Orthorhombic CuPt7Au from first principles

This crystal was modelled from Pt8Au (Immm) by replacing 12.5% of the Pt by Cu in an ordered pattern.

VASP relaxed the cell in r2SCAN, with PBE PAW potentials (Cu, Pt, Au), a 500 eV cutoff, Gaussian smearing of 0.1 eV. A copy was also relaxed with PBEsol (Quantum ESPRESSO) and the machine-learned potential PET-OMAD-S.

Computing times, on virtual CPUs of a shared AMD EPYC server
Method | k-points | One run
r2SCAN (VASP) | 11×11×11 | not given
PBEsol (Quantum ESPRESSO) | 11×11×11 | 8.1 min on 16 CPUs
PET-OMAD-S | n/a | under 1 s on 1 CPU
One run is the wall time to compute the 9-atom cell from scratch, at fixed geometry with those k-points, plus any analysis of its bands, orbitals and charges, which differs between methods.

The density of states is a broadened average over interpolated bands, and can be 20% or more from the value at the Fermi level itself.

The crystal is orthorhombic (Imm2). Its primitive cell in extended XYZ format, in Å:
9
Lattice="2.7776 0 0 -1.3888 4.1611 5.917 1.3888 -4.1611 5.917" pbc="T T T"
Cu 1.389 -1.384 5.917
Pt 1.389 1.331 5.917
Pt 2.778 -0.042 3.983
Pt 2.778 -0.042 7.851
Pt 1.389 -1.395 9.846
Pt 2.778 -2.725 7.876
Pt 2.778 -2.725 3.958
Pt 1.389 -1.395 1.988
Au 1.389 -4.107 5.917

At 0 K, PET-OMAD-S finds no imaginary vibration in a supercell of 36 atoms. Its r2SCAN energy of mixing from Pt8Au and Cu8Au in the Immm structure is −45 meV/atom.

Formation energy (eV/atom): r2SCAN gives −0.023, PBEsol gives −0.012, PET-OMAD-S gives −0.014
Volume per atom (Å³): r2SCAN gives 15.20, PBEsol gives 14.83, PET-OMAD-S gives 14.85
Bulk modulus (GPa): PET-OMAD-S gives 242
Density of states within 0.4 eV of E_F (states/eV per atom): r2SCAN gives 1.15, PBEsol gives 1.20

It has no band gap in r2SCAN, and the states at the Fermi level are mainly Pt d.